Relaxed structures: Li2BaMgAsPO8

In Li2BaMgAsPO8, every Ba atom was replaced by Ca, Sr or Pb. Each began in the structure of Li2BaMgAsPO8, and the atoms and the lattice relaxed within its symmetry.

Li2SrMgAsPO8 (P3), held on the lattice of Li2BaMgAsPO8, relaxed in PBEsol (VASP):
{"group": "P3", "cell": {"a": 5.118, "c": 7.15}, "sites": [["As", "1c", "2/3", "1/3", 0.7447], ["Li", "1b", "1/3", "2/3", 0.7522], ["Li", "1c", "2/3", "1/3", 0.239], ["Mg", "1a", 0, 0, 0.0061], ["O", "1b", "1/3", "2/3", 0.4761], ["O", "1c", "2/3", "1/3", 0.5068], ["O", "3d", 0.0709, 0.3557, 0.1908], ["O", "3d", 0.3287, 0.2933, 0.8158], ["P", "1b", "1/3", "2/3", 0.2599], ["Sr", "1a", 0, 0, 0.4951]]}
